Relaxed structures: Ge3N4

Biaxial strain was applied to Ge3N4 in the (10-10) plane. Positive strain is tensile. The atoms and the rest of the lattice relaxed, so that the only stress is the imposed one.

Ge3N4 (P31c), -2% biaxial strain in the (10-10) plane, relaxed in PBEsol:
{"group": "Cc", "cell": {"a": 8.065, "b": 14.471, "c": 5.832, "beta": 90.0}, "sites": [["Ge", "4a", 0.0411, 0.1248, 0.5065], ["Ge", "4a", 0.1719, 0.0841, 0.0047], ["Ge", "4a", 0.2023, 0.2849, 0.8051], ["Ge", "4a", 0.29, 0.4556, 0.5075], ["Ge", "4a", 0.3247, 0.2449, 0.3051], ["Ge", "4a", 0.4699, 0.0444, 0.3144], ["N", "4a", 0.0023, 0.0003, 0.0039], ["N", "4a", 0.1586, 0.1598, 0.2559], ["N", "4a", 0.1618, 0.1606, 0.7579], ["N", "4a", 0.1815, 0.4965, 0.7633], ["N", "4a", 0.2814, 0.3291, 0.5307], ["N", "4a", 0.3505, 0.3074, 0.034], ["N", "4a", 0.366, 0.0212, 0.0398], ["N", "4a", 0.4978, 0.168, 0.3751]]}

Ge3N4 (P31c), -1% biaxial strain in the (10-10) plane, relaxed in PBEsol:
{"group": "Cc", "cell": {"a": 8.148, "b": 14.361, "c": 5.892, "beta": 90.0}, "sites": [["Ge", "4a", 0.0412, 0.1258, 0.5077], ["Ge", "4a", 0.1704, 0.084, 0.0068], ["Ge", "4a", 0.2029, 0.2855, 0.8054], ["Ge", "4a", 0.2895, 0.4565, 0.5076], ["Ge", "4a", 0.3264, 0.2447, 0.3056], ["Ge", "4a", 0.4695, 0.0428, 0.3093], ["N", "4a", 0.0009, 0.0001, 0.0055], ["N", "4a", 0.1588, 0.1605, 0.7605], ["N", "4a", 0.1608, 0.159, 0.2595], ["N", "4a", 0.181, 0.4978, 0.7618], ["N", "4a", 0.2832, 0.3287, 0.5324], ["N", "4a", 0.3507, 0.3067, 0.0338], ["N", "4a", 0.3654, 0.0217, 0.0362], ["N", "4a", 0.4992, 0.1671, 0.3718]]}

Ge3N4 (P31c), +1% biaxial strain in the (10-10) plane, relaxed in PBEsol:
{"group": "Cc", "cell": {"a": 8.312, "b": 14.148, "c": 6.011, "beta": 90.0}, "sites": [["Ge", "4a", 0.0413, 0.1276, 0.9907], ["Ge", "4a", 0.1686, 0.0839, 0.49], ["Ge", "4a", 0.2035, 0.2865, 0.6947], ["Ge", "4a", 0.2893, 0.4581, 0.9904], ["Ge", "4a", 0.3282, 0.2445, 0.1948], ["Ge", "4a", 0.4692, 0.0401, 0.1979], ["N", "4a", 0.0007, 0.3337, 0.6354], ["N", "4a", 0.1548, 0.16, 0.7364], ["N", "4a", 0.1635, 0.1579, 0.2354], ["N", "4a", 0.1815, 0.4983, 0.737], ["N", "4a", 0.2849, 0.3281, 0.9658], ["N", "4a", 0.3504, 0.3059, 0.4671], ["N", "4a", 0.3652, 0.0225, 0.4689], ["N", "4a", 0.4991, 0.4999, 0.4915]]}

Ge3N4 (P31c), +2% biaxial strain in the (10-10) plane, relaxed in PBEsol:
{"group": "Cc", "cell": {"a": 8.395, "b": 14.043, "c": 6.071, "beta": 90.0}, "sites": [["Ge", "4a", 0.0413, 0.1284, 0.9902], ["Ge", "4a", 0.168, 0.0838, 0.4889], ["Ge", "4a", 0.2036, 0.287, 0.6949], ["Ge", "4a", 0.2892, 0.4589, 0.9895], ["Ge", "4a", 0.3286, 0.2445, 0.195], ["Ge", "4a", 0.4692, 0.039, 0.2006], ["N", "4a", 0.0011, 0.3339, 0.6378], ["N", "4a", 0.1538, 0.1597, 0.7358], ["N", "4a", 0.1643, 0.1574, 0.2335], ["N", "4a", 0.1819, 0.4981, 0.736], ["N", "4a", 0.285, 0.3278, 0.9652], ["N", "4a", 0.3503, 0.3055, 0.4676], ["N", "4a", 0.3653, 0.023, 0.4707], ["N", "4a", 0.4984, 0.4999, 0.4905]]}

Ge3N4 (P31c), +2% biaxial strain in the (10-10) plane, other dimensions held, relaxed in PBEsol:
{"group": "Cc", "cell": {"a": 8.395, "b": 14.255, "c": 6.071, "beta": 90.0}, "sites": [["Ge", "4a", 0.0409, 0.1275, 0.9897], ["Ge", "4a", 0.1687, 0.0836, 0.4889], ["Ge", "4a", 0.2032, 0.2865, 0.6961], ["Ge", "4a", 0.2897, 0.4579, 0.9892], ["Ge", "4a", 0.3281, 0.2444, 0.1962], ["Ge", "4a", 0.4695, 0.0402, 0.1992], ["N", "4a", 0.0006, 0.3336, 0.6404], ["N", "4a", 0.1521, 0.1602, 0.7341], ["N", "4a", 0.1651, 0.1566, 0.2329], ["N", "4a", 0.1827, 0.4965, 0.7342], ["N", "4a", 0.2843, 0.3278, 0.967], ["N", "4a", 0.3501, 0.3056, 0.4683], ["N", "4a", 0.3658, 0.0226, 0.47], ["N", "4a", 0.4991, 0.4999, 0.4899]]}
